Relaxed structures: InAlTe3

Films of InAlTe3 with (0001) faces were cut to different thicknesses. Each has the bulk's composition, and bare surfaces. Indices refer to the conventional cell of the ordered crystal (R-3). The in-plane lattice was held at the bulk's, and all atoms relaxed.

The (0001) surface of InAlTe3 (R-3), 6.5 Å film, relaxed in PBEsol (VASP):
10
Lattice="7.19 0 0 -3.595 6.2267 0 0 0 18.395" pbc="T T F"
Te 2.224 0.299 7.489
Te 5.819 1.776 7.489
Te 2.742 4.151 7.489
In 0 4.151 7.571
Al 0 0 9.198
Al 3.595 2.076 9.197
In 0 4.151 10.824
Te 4.966 0.299 10.906
Te 1.371 1.776 10.906
Te 4.448 4.151 10.906

The (0001) surface of InAlTe3 (R-3), 13.0 Å film, relaxed in PBEsol (VASP):
20
Lattice="7.19 0 0 -3.595 6.2267 0 0 0 24.8862" pbc="T T F"
Te 2.214 0.178 7.452
Te 5.929 1.829 7.452
Te 2.642 4.221 7.452
In 0 4.151 8.433
Al 3.595 2.076 8.902
Al 0 0 9.097
Te 4.798 0.172 10.678
Te 1.345 1.986 10.678
Te 4.642 4.069 10.678
In 0 4.151 12.144
In 3.595 2.076 12.742
Te -1.047 2.158 14.208
Te 2.25 4.241 14.208
Te -1.203 6.054 14.208
Al 0 0 15.79
Al 0 4.151 15.984
In 3.595 2.076 16.453
Te 0.953 2.006 17.434
Te -2.334 4.398 17.434
Te 1.381 6.049 17.434

The (0001) surface of InAlTe3 (R-3), 19.5 Å film, relaxed in PBEsol (VASP):
30
Lattice="7.19 0 0 -3.595 6.2267 0 0 0 31.3774" pbc="T T F"
Te 2.196 0.199 7.462
Te 5.92 1.802 7.462
Te 2.669 4.225 7.462
In 0 4.151 8.22
Al 3.595 2.076 8.951
Al 0 0 9.154
Te 4.814 0.246 10.715
Te 1.401 1.934 10.715
Te 4.57 4.047 10.715
In 0 4.151 11.968
In 3.595 2.076 12.906
Te -0.973 2.208 14.13
Te 2.169 4.28 14.13
Te -1.197 5.965 14.13
Al 0 0 15.483
Al 0 4.151 15.894
Te 0.973 1.943 17.248
Te -2.398 4.413 17.248
Te 1.426 6.097 17.248
In 3.595 2.076 18.471
In 0 0 19.409
Te 2.62 0.105 20.663
Te 5.789 2.217 20.663
Te 2.376 3.905 20.663
Al 0 4.151 22.223
Al 3.595 2.076 22.426
In 0 0 23.158
Te 1.27 2.349 23.915
Te -2.196 3.952 23.915
Te 0.926 6.152 23.915
